Relaxed structures: NbWCN

In NbWCN, one W atom in 9 was replaced by Mo, Sn or Hf. All runs used one cell of 36 atoms, in which the atoms and the lattice relaxed.

NbWCN (P3m1), relaxed in PBE (Quantum ESPRESSO):
{"group": "P3m1", "cell": {"a": 2.962, "c": 5.575}, "sites": [["C", "1a", 0, 0, 0.0108], ["N", "1a", 0, 0, 0.4889], ["Nb", "1b", "1/3", "2/3", 0.7545], ["W", "1c", "2/3", "1/3", 0.2457]]}

Mo substituting for W in NbWCN (P3m1), 1 in 9, relaxed in PBE (Quantum ESPRESSO):
{"group": "R3m", "cell": {"a": 8.889, "c": 16.705}, "sites": [["C", "9b", 0.1105, 0.5552, 0.8852], ["C", "9b", 0.1109, 0.5555, 0.2187], ["C", "9b", 0.111, 0.5555, 0.552], ["Mo", "3a", 0, 0, 0.1395], ["N", "9b", 0.1086, 0.5543, 0.7257], ["N", "9b", 0.1109, 0.5555, 0.3928], ["N", "9b", 0.111, 0.2221, 0.3924], ["Nb", "9b", 0.2218, 0.1109, 0.9711], ["Nb", "9b", 0.2219, 0.111, 0.3036], ["Nb", "9b", 0.2219, 0.111, 0.6375], ["W", "3a", 0, 0, 0.4736], ["W", "3a", 0, 0, 0.8072], ["W", "18c", 0.0005, 0.3334, 0.1404]]}

Sn substituting for W in NbWCN (P3m1), 1 in 9, relaxed in PBE (Quantum ESPRESSO):
{"group": "R3m", "cell": {"a": 8.956, "c": 16.737}, "sites": [["C", "9b", 0.0985, 0.5492, 0.8882], ["C", "9b", 0.1106, 0.2213, 0.5526], ["C", "9b", 0.1109, 0.2219, 0.8856], ["N", "9b", 0.0968, 0.5484, 0.7206], ["N", "9b", 0.1103, 0.2207, 0.3921], ["N", "9b", 0.1108, 0.2217, 0.7263], ["Nb", "9b", 0.2197, 0.1098, 0.6384], ["Nb", "9b", 0.222, 0.4441, 0.6379], ["Nb", "9b", 0.2221, 0.111, 0.3023], ["Sn", "3a", 0, 0, 0.1429], ["W", "3a", 0, 0, 0.4741], ["W", "3a", 0, 0, 0.8073], ["W", "18c", 0.0038, 0.3339, 0.474]]}

Hf substituting for W in NbWCN (P3m1), 1 in 9, relaxed in PBE (Quantum ESPRESSO):
{"group": "R3m", "cell": {"a": 8.945, "c": 16.65}, "sites": [["C", "9b", 0.1029, 0.5514, 0.8871], ["C", "9b", 0.1107, 0.2214, 0.5525], ["C", "9b", 0.1107, 0.2214, 0.8857], ["Hf", "3a", 0, 0, 0.1377], ["N", "9b", 0.1018, 0.5509, 0.7233], ["N", "9b", 0.1107, 0.2214, 0.3922], ["N", "9b", 0.1109, 0.2218, 0.726], ["Nb", "9b", 0.2211, 0.1105, 0.6378], ["Nb", "9b", 0.2213, 0.1107, 0.3028], ["Nb", "9b", 0.2221, 0.111, 0.9713], ["W", "3a", 0, 0, 0.4737], ["W", "3a", 0, 0, 0.8073], ["W", "18c", 0.0001, 0.3353, 0.1408]]}
